Relaxed structures: Cd2Zn2SeTe3

In Cd2Zn2SeTe3, one Te atom in 12 (site 2 of 3) was replaced by Sb, I or Bi. All runs used one cell of 32 atoms, in which the atoms and the lattice relaxed.

Cd2Zn2SeTe3 (P3m1), relaxed in r2SCAN+D3(BJ)-ATM:
{"group": "P3m1", "cell": {"a": 4.362, "c": 14.505}, "sites": [["Cd", "1c", "2/3", "1/3", 0.4864], ["Cd", "1c", "2/3", "1/3", 0.9994], ["Se", "1c", "2/3", "1/3", 0.3048], ["Te", "1a", 0, 0, 0.079], ["Te", "1a", 0, 0, 0.5662], ["Te", "1c", "2/3", "1/3", 0.8062], ["Zn", "1a", 0, 0, 0.2605], ["Zn", "1a", 0, 0, 0.7475]]}

Cd2Zn2SeTe3 (P3m1), relaxed in HSEsol:
{"group": "P3m1", "cell": {"a": 4.344, "c": 14.403}, "sites": [["Cd", "1c", "2/3", "1/3", 0.4869], ["Cd", "1c", "2/3", "1/3", 0.9999], ["Se", "1c", "2/3", "1/3", 0.3051], ["Te", "1a", 0, 0, 0.0781], ["Te", "1a", 0, 0, 0.5654], ["Te", "1c", "2/3", "1/3", 0.8065], ["Zn", "1a", 0, 0, 0.2606], ["Zn", "1a", 0, 0, 0.7476]]}

Cd2Zn2SeTe3 (P3m1), relaxed in HSE06:
{"group": "P3m1", "cell": {"a": 4.403, "c": 14.581}, "sites": [["Cd", "1c", "2/3", "1/3", 0.5127], ["Cd", "1c", "2/3", "1/3", 0.9999], ["Se", "1c", "2/3", "1/3", 0.6946], ["Te", "1a", 0, 0, 0.4348], ["Te", "1a", 0, 0, 0.9222], ["Te", "1c", "2/3", "1/3", 0.1934], ["Zn", "1a", 0, 0, 0.2525], ["Zn", "1a", 0, 0, 0.7399]]}

Sb substituting for Te (site 2 of 3) in Cd2Zn2SeTe3 (P3m1), 1 in 12, spin-polarized, relaxed in r2SCAN:
{"group": "P3m1", "cell": {"a": 8.723, "c": 14.653}, "sites": [["Cd", "1b", "1/3", "2/3", 0.489], ["Cd", "1b", "1/3", "2/3", 0.9972], ["Cd", "3d", 0.3234, 0.1617, 0.4841], ["Cd", "3d", 0.335, 0.1675, 0], ["Sb", "1a", 0, 0, 0.5702], ["Se", "1b", "1/3", "2/3", 0.3074], ["Se", "3d", 0.3342, 0.1671, 0.3039], ["Te", "1a", 0, 0, 0.0785], ["Te", "1b", "1/3", "2/3", 0.8051], ["Te", "3d", 0.0018, 0.5009, 0.0795], ["Te", "3d", 0.3337, 0.1668, 0.8081], ["Te", "3d", 0.502, 0.0039, 0.5662], ["Zn", "1a", 0, 0, 0.2587], ["Zn", "1a", 0, 0, 0.7464], ["Zn", "3d", 0.0011, 0.5005, 0.2599], ["Zn", "3d", 0.5009, 0.0018, 0.7475]]}

Sb substituting for Te (site 2 of 3) in Cd2Zn2SeTe3 (P3m1), 1 in 12, spin-polarized, relaxed in PBEsol:
{"group": "P3m1", "cell": {"a": 8.646, "c": 14.514}, "sites": [["Cd", "1b", "1/3", "2/3", 0.4896], ["Cd", "1b", "1/3", "2/3", 0.9967], ["Cd", "3d", 0.3229, 0.1615, 0.4837], ["Cd", "3d", 0.3353, 0.1676, 0], ["Sb", "1a", 0, 0, 0.5706], ["Se", "1b", "1/3", "2/3", 0.3077], ["Se", "3d", 0.3341, 0.1671, 0.3034], ["Te", "1a", 0, 0, 0.0782], ["Te", "1b", "1/3", "2/3", 0.8048], ["Te", "3d", 0.0022, 0.5011, 0.0795], ["Te", "3d", 0.3337, 0.1669, 0.8082], ["Te", "3d", 0.5023, 0.0047, 0.5659], ["Zn", "1a", 0, 0, 0.2591], ["Zn", "1a", 0, 0, 0.7473], ["Zn", "3d", 0.0015, 0.5007, 0.2605], ["Zn", "3d", 0.5009, 0.0019, 0.7474]]}

Sb substituting for Te (site 2 of 3) in Cd2Zn2SeTe3 (P3m1), 1 in 12, spin-polarized, relaxed in r2SCAN+D3(BJ)-ATM:
{"group": "P3m1", "cell": {"a": 8.675, "c": 14.6}, "sites": [["Cd", "1b", "1/3", "2/3", 0.4889], ["Cd", "1b", "1/3", "2/3", 0.9967], ["Cd", "3d", 0.323, 0.1615, 0.4837], ["Cd", "3d", 0.3351, 0.1676, 0.9998], ["Sb", "1a", 0, 0, 0.5707], ["Se", "1b", "1/3", "2/3", 0.3075], ["Se", "3d", 0.3341, 0.1671, 0.3037], ["Te", "1a", 0, 0, 0.0787], ["Te", "1b", "1/3", "2/3", 0.8049], ["Te", "3d", 0.002, 0.501, 0.0799], ["Te", "3d", 0.3337, 0.1668, 0.8082], ["Te", "3d", 0.5022, 0.0043, 0.5663], ["Zn", "1a", 0, 0, 0.2589], ["Zn", "1a", 0, 0, 0.7468], ["Zn", "3d", 0.0012, 0.5006, 0.2601], ["Zn", "3d", 0.5009, 0.0018, 0.7474]]}

I substituting for Te (site 2 of 3) in Cd2Zn2SeTe3 (P3m1), 1 in 12, relaxed in r2SCAN:
{"group": "P3m1", "cell": {"a": 8.827, "c": 14.635}, "sites": [["Cd", "1b", "1/3", "2/3", 0.0014], ["Cd", "1b", "1/3", "2/3", 0.4792], ["Cd", "3d", 0.3335, 0.1667, 0.0012], ["Cd", "3d", 0.3574, 0.1787, 0.4805], ["I", "1a", 0, 0, 0.566], ["Se", "1b", "1/3", "2/3", 0.3012], ["Se", "3d", 0.3329, 0.1665, 0.3031], ["Te", "1a", 0, 0, 0.0782], ["Te", "1b", "1/3", "2/3", 0.8066], ["Te", "3d", 0.0054, 0.5027, 0.5667], ["Te", "3d", 0.337, 0.1685, 0.8059], ["Te", "3d", 0.5001, 0.0001, 0.0777], ["Zn", "1a", 0, 0, 0.2621], ["Zn", "1a", 0, 0, 0.7691], ["Zn", "3d", 0.0007, 0.5004, 0.2606], ["Zn", "3d", 0.0024, 0.5012, 0.7497]]}

I substituting for Te (site 2 of 3) in Cd2Zn2SeTe3 (P3m1), 1 in 12, relaxed in PBEsol:
{"group": "P3m1", "cell": {"a": 8.749, "c": 14.48}, "sites": [["Cd", "1b", "1/3", "2/3", 0.0019], ["Cd", "1b", "1/3", "2/3", 0.4787], ["Cd", "3d", 0.333, 0.1665, 0.0007], ["Cd", "3d", 0.357, 0.1785, 0.4811], ["I", "1a", 0, 0, 0.5662], ["Se", "1b", "1/3", "2/3", 0.3002], ["Se", "3d", 0.333, 0.1665, 0.303], ["Te", "1a", 0, 0, 0.0783], ["Te", "1b", "1/3", "2/3", 0.8072], ["Te", "3d", 0.0064, 0.5032, 0.5668], ["Te", "3d", 0.3369, 0.1684, 0.8057], ["Te", "3d", 0.5003, 0.0006, 0.0775], ["Zn", "1a", 0, 0, 0.2628], ["Zn", "1a", 0, 0, 0.7661], ["Zn", "3d", 0.0002, 0.5001, 0.2612], ["Zn", "3d", 0.0024, 0.5012, 0.7502]]}

I substituting for Te (site 2 of 3) in Cd2Zn2SeTe3 (P3m1), 1 in 12, relaxed in r2SCAN+D3(BJ)-ATM:
{"group": "P3m1", "cell": {"a": 8.78, "c": 14.569}, "sites": [["Cd", "1b", "1/3", "2/3", 0.0015], ["Cd", "1b", "1/3", "2/3", 0.4786], ["Cd", "3d", 0.3333, 0.1666, 0.0007], ["Cd", "3d", 0.3572, 0.1786, 0.4806], ["I", "1a", 0, 0, 0.5665], ["Se", "1b", "1/3", "2/3", 0.3006], ["Se", "3d", 0.3328, 0.1664, 0.303], ["Te", "1a", 0, 0, 0.0785], ["Te", "1b", "1/3", "2/3", 0.8069], ["Te", "3d", 0.0059, 0.5029, 0.567], ["Te", "3d", 0.3371, 0.1685, 0.8057], ["Te", "3d", 0.5002, 0.0004, 0.0779], ["Zn", "1a", 0, 0, 0.2624], ["Zn", "1a", 0, 0, 0.7682], ["Zn", "3d", 0.0004, 0.5002, 0.2609], ["Zn", "3d", 0.0025, 0.5012, 0.7498]]}

I substituting for Te (site 2 of 3) in Cd2Zn2SeTe3 (P3m1), 1 in 12, relaxed in HSE06:
{"group": "P3m1", "cell": {"a": 8.866, "c": 14.654}, "sites": [["Cd", "1b", "1/3", "2/3", 0.0023], ["Cd", "1b", "1/3", "2/3", 0.4794], ["Cd", "3d", 0.3336, 0.1668, 0.0025], ["Cd", "3d", 0.3574, 0.1787, 0.4802], ["I", "1a", 0, 0, 0.5652], ["Se", "1b", "1/3", "2/3", 0.3017], ["Se", "3d", 0.3332, 0.1666, 0.3034], ["Te", "1a", 0, 0, 0.0773], ["Te", "1b", "1/3", "2/3", 0.8068], ["Te", "3d", 0.0001, 0.5, 0.0769], ["Te", "3d", 0.0051, 0.5026, 0.5655], ["Te", "3d", 0.3369, 0.1685, 0.8064], ["Zn", "1a", 0, 0, 0.2631], ["Zn", "1a", 0, 0, 0.768], ["Zn", "3d", 0.0008, 0.5004, 0.2615], ["Zn", "3d", 0.0024, 0.5012, 0.749]]}

Bi substituting for Te (site 2 of 3) in Cd2Zn2SeTe3 (P3m1), 1 in 12, spin-polarized, relaxed in r2SCAN:
{"group": "P3m1", "cell": {"a": 8.734, "c": 14.693}, "sites": [["Bi", "1a", 0, 0, 0.5729], ["Cd", "1b", "1/3", "2/3", 0.4889], ["Cd", "1b", "1/3", "2/3", 0.9961], ["Cd", "3d", 0.3287, 0.1644, 0.482], ["Cd", "3d", 0.3359, 0.1679, 0.0009], ["Se", "1b", "1/3", "2/3", 0.3075], ["Se", "3d", 0.3347, 0.1674, 0.3025], ["Te", "1a", 0, 0, 0.0781], ["Te", "1b", "1/3", "2/3", 0.8045], ["Te", "3d", 0.003, 0.5015, 0.0794], ["Te", "3d", 0.3357, 0.1679, 0.8093], ["Te", "3d", 0.5017, 0.0035, 0.5662], ["Zn", "1a", 0, 0, 0.2581], ["Zn", "1a", 0, 0, 0.7539], ["Zn", "3d", 0.0017, 0.5009, 0.2591], ["Zn", "3d", 0.5009, 0.0017, 0.7472]]}

Bi substituting for Te (site 2 of 3) in Cd2Zn2SeTe3 (P3m1), 1 in 12, spin-polarized, relaxed in PBEsol:
{"group": "P3m1", "cell": {"a": 8.653, "c": 14.579}, "sites": [["Bi", "1a", 0, 0, 0.5734], ["Cd", "1b", "1/3", "2/3", 0.4888], ["Cd", "1b", "1/3", "2/3", 0.9956], ["Cd", "3d", 0.329, 0.1645, 0.481], ["Cd", "3d", 0.3362, 0.1681, 0.001], ["Se", "1b", "1/3", "2/3", 0.3078], ["Se", "3d", 0.3346, 0.1673, 0.302], ["Te", "1a", 0, 0, 0.0779], ["Te", "1b", "1/3", "2/3", 0.8043], ["Te", "3d", 0.0034, 0.5017, 0.0794], ["Te", "3d", 0.336, 0.168, 0.8096], ["Te", "3d", 0.502, 0.0039, 0.5661], ["Zn", "1a", 0, 0, 0.2586], ["Zn", "1a", 0, 0, 0.755], ["Zn", "3d", 0.0022, 0.5011, 0.2599], ["Zn", "3d", 0.5009, 0.0017, 0.7473]]}

Bi substituting for Te (site 2 of 3) in Cd2Zn2SeTe3 (P3m1), 1 in 12, spin-polarized, relaxed in r2SCAN+D3(BJ)-ATM:
{"group": "P3m1", "cell": {"a": 8.686, "c": 14.64}, "sites": [["Bi", "1a", 0, 0, 0.5729], ["Cd", "1b", "1/3", "2/3", 0.4888], ["Cd", "1b", "1/3", "2/3", 0.9956], ["Cd", "3d", 0.3287, 0.1643, 0.4817], ["Cd", "3d", 0.336, 0.168, 0.0007], ["Se", "1b", "1/3", "2/3", 0.3076], ["Se", "3d", 0.3346, 0.1673, 0.3023], ["Te", "1a", 0, 0, 0.0784], ["Te", "1b", "1/3", "2/3", 0.8044], ["Te", "3d", 0.0031, 0.5016, 0.0797], ["Te", "3d", 0.3356, 0.1678, 0.8094], ["Te", "3d", 0.5019, 0.0037, 0.5664], ["Zn", "1a", 0, 0, 0.2583], ["Zn", "1a", 0, 0, 0.7537], ["Zn", "3d", 0.0019, 0.5009, 0.2594], ["Zn", "3d", 0.5009, 0.0018, 0.7472]]}
